Relaxed structures: Pt3PdSi4

Shear strain was applied to Pt3PdSi4 between [001] and [100]. The strain is the decrease of the right angle between them, in hundredths of a radian. Indices refer to the conventional cell of the ordered crystal (Pm). Only the atoms relaxed in the strained cells.

Pt3PdSi4 (Pm), +1.2% shear strain between [001] and [100], relaxed in PBEsol:
{"group": "Pm", "cell": {"a": 5.558, "b": 3.578, "c": 5.955, "beta": 90.58}, "sites": [["Pd", "1a", 0.0008, 0, 0.8082], ["Pt", "1a", 0.4998, 0, 0.6948], ["Pt", "1b", 0.0001, 0.5, 0.1883], ["Pt", "1b", 0.4996, 0.5, 0.3084], ["Si", "1a", 0.1765, 0, 0.418], ["Si", "1a", 0.6792, 0, 0.0829], ["Si", "1b", 0.3236, 0.5, 0.9173], ["Si", "1b", 0.8204, 0.5, 0.5823]]}

Pt3PdSi4 (Pm), +2.4% shear strain between [001] and [100], relaxed in PBEsol:
{"group": "Pm", "cell": {"a": 5.558, "b": 3.578, "c": 5.955, "beta": 91.27}, "sites": [["Pd", "1a", 0.0011, 0, 0.8086], ["Pt", "1a", 0.4998, 0, 0.695], ["Pt", "1b", 0.4997, 0.5, 0.308], ["Pt", "1b", 0, 0.5, 0.188], ["Si", "1a", 0.1758, 0, 0.418], ["Si", "1a", 0.6796, 0, 0.0831], ["Si", "1b", 0.323, 0.5, 0.9169], ["Si", "1b", 0.8211, 0.5, 0.5824]]}

Pt3PdSi4 (Pm), +3.6% shear strain between [001] and [100], relaxed in PBEsol:
{"group": "Pm", "cell": {"a": 5.558, "b": 3.578, "c": 5.956, "beta": 91.95}, "sites": [["Pd", "1a", 0.0014, 0, 0.8089], ["Pt", "1a", 0.4997, 0, 0.6952], ["Pt", "1b", 0.4998, 0.5, 0.3076], ["Pt", "1b", 0.9998, 0.5, 0.1877], ["Si", "1a", 0.175, 0, 0.418], ["Si", "1a", 0.68, 0, 0.0835], ["Si", "1b", 0.3224, 0.5, 0.9165], ["Si", "1b", 0.8219, 0.5, 0.5826]]}
